Tetragonal Ge3Si7 from first principles

Ge3Si7 was derived from Sn3Si7 (I-4m2; itself made from Si by substitution) by replacing Sn by Ge.

Structure relaxed by r2SCAN in the program VASP. Relaxed separately: PBEsol (VASP) and the machine-learned potential PET-OMat-S.

Computing times, on virtual CPUs of a shared Intel Xeon server
Method | k-points | One run
r2SCAN (VASP) | 8×8×8 | 2.8 min on 4 CPUs
PBEsol (VASP) | 8×8×8 | 3 min on 1 CPU
PET-OMat-S | n/a | under 1 s on 1 CPU
One run is the wall time to compute the 10-atom cell from scratch, at fixed geometry with those k-points, plus any analysis of its bands, orbitals and charges, which differs between methods.

The crystal is tetragonal, I-4m2 (No. 119), with a = 3.893 Å, c = 27.525 Å. Its sites are Si 4f (1/2, 0, 0.1521), 4e (0, 0, 0.2011), 4e (0, 0, 0.3967), 2c (0, 1/2, 1/4); Ge 4f (0, 1/2, 0.0527), 2a (0, 0, 0).

At 0 K, PET-OMat-S finds no imaginary vibration in a supercell of 40 atoms.

Property | r2SCAN | PBEsol | PET-OMat-S
Band gap (eV) | 0.60 | 0.30 | n/a
Formation energy (eV/atom) | 0.009 | 0.009 | 0.013
Volume per atom (Å³) | 20.85 | 20.80 | 21.32
Bulk modulus (GPa) | n/a | n/a | 77
Harmonic-mean electron mass (m_e) | 0.275 | 0.274 | n/a
Harmonic-mean hole mass (m_e) | 0.19 | 0.18 | n/a

In r2SCAN the gap is direct; the valence edge is mainly Si p and Ge p; the conduction edge is mainly Si p and Si s.